Relaxed structures: La2O3

One point defect at a time was put into La2O3: La vacancy (site 1 of 2); La vacancy (site 2 of 2). The perfect cell has 40 atoms. Its lattice was held, and the atoms relaxed.

A neutral La vacancy (site 1 of 2) in La2O3 (Ia-3), 40-atom cell, spin-polarized, relaxed in r2SCAN (VASP):
{"group": "C2", "cell": {"a": 16.074, "b": 11.366, "c": 11.366, "beta": 135.0}, "sites": [["La", "2a", 0, 0.2749, 0], ["La", "2b", 0, 0.2226, 0.5], ["La", "2b", 0, 0.7188, 0.5], ["La", "4c", 0.0002, 0.9994, 0.2541], ["La", "4c", 0.0032, 0.4976, 0.2494], ["La", "4c", 0.2214, 0.2486, 0.9719], ["La", "4c", 0.2241, 0.7446, 0.4731], ["La", "4c", 0.2494, 0.9972, 0.7219], ["La", "4c", 0.2497, 0.4975, 0.7911], ["O", "4c", 0.1001, 0.3689, 0.7139], ["O", "4c", 0.1002, 0.1274, 0.9873], ["O", "4c", 0.1003, 0.865, 0.4921], ["O", "4c", 0.1193, 0.6177, 0.2447], ["O", "4c", 0.1252, 0.1398, 0.4791], ["O", "4c", 0.1267, 0.6355, 0.7757], ["O", "4c", 0.129, 0.3522, 0.275], ["O", "4c", 0.1354, 0.3967, 0.0157], ["O", "4c", 0.1375, 0.1016, 0.7577], ["O", "4c", 0.1416, 0.8778, 0.964], ["O", "4c", 0.1418, 0.5986, 0.5261], ["O", "4c", 0.1867, 0.9363, 0.3372]]}

A neutral La vacancy (site 1 of 2) in La2O3 (Ia-3), 40-atom cell, spin-polarized, relaxed in PBEsol (VASP):
{"group": "C2", "cell": {"a": 15.946, "b": 11.275, "c": 11.275, "beta": 135.0}, "sites": [["La", "2a", 0, 0.277, 0], ["La", "2b", 0, 0.2204, 0.5], ["La", "2b", 0, 0.7193, 0.5], ["La", "4c", 0.0024, 0.4979, 0.2519], ["La", "4c", 0.0025, 0.9989, 0.2501], ["La", "4c", 0.2205, 0.7484, 0.4674], ["La", "4c", 0.2206, 0.2476, 0.9722], ["La", "4c", 0.2488, 0.9966, 0.7223], ["La", "4c", 0.2494, 0.9967, 0.2167], ["O", "4c", 0.1005, 0.869, 0.4917], ["O", "4c", 0.1008, 0.3689, 0.7119], ["O", "4c", 0.1018, 0.1277, 0.9923], ["O", "4c", 0.1184, 0.6145, 0.2437], ["O", "4c", 0.1261, 0.1382, 0.4796], ["O", "4c", 0.1292, 0.6347, 0.7769], ["O", "4c", 0.1294, 0.3539, 0.2763], ["O", "4c", 0.1347, 0.3963, 0.0144], ["O", "4c", 0.1348, 0.6062, 0.5188], ["O", "4c", 0.1372, 0.1034, 0.7573], ["O", "4c", 0.1462, 0.8811, 0.9653], ["O", "4c", 0.1701, 0.9221, 0.3136]]}

A neutral La vacancy (site 2 of 2) in La2O3 (Ia-3), 40-atom cell, spin-polarized, relaxed in r2SCAN (VASP):
{"group": "R-3", "cell": {"a": 16.074, "c": 9.843}, "sites": [["La", "9e", 0, 0.5, 0], ["La", "18f", 0.004, 0.7661, 0.023], ["La", "18f", 0.0749, 0.1766, 0.6463], ["O", "18f", 0.0047, 0.7308, 0.2674], ["O", "18f", 0.006, 0.4864, 0.7605], ["O", "18f", 0.0686, 0.1624, 0.3937], ["O", "18f", 0.0836, 0.8924, 0.8762]]}

A neutral La vacancy (site 2 of 2) in La2O3 (Ia-3), 40-atom cell, spin-polarized, relaxed in PBEsol (VASP):
{"group": "R-3", "cell": {"a": 15.946, "c": 9.765}, "sites": [["La", "9e", 0, 0.5, 0], ["La", "18f", 0.0042, 0.7664, 0.0229], ["La", "18f", 0.0751, 0.177, 0.6463], ["O", "18f", 0.0043, 0.7311, 0.2667], ["O", "18f", 0.0059, 0.4867, 0.7601], ["O", "18f", 0.0691, 0.1627, 0.3946], ["O", "18f", 0.0833, 0.8935, 0.8768]]}
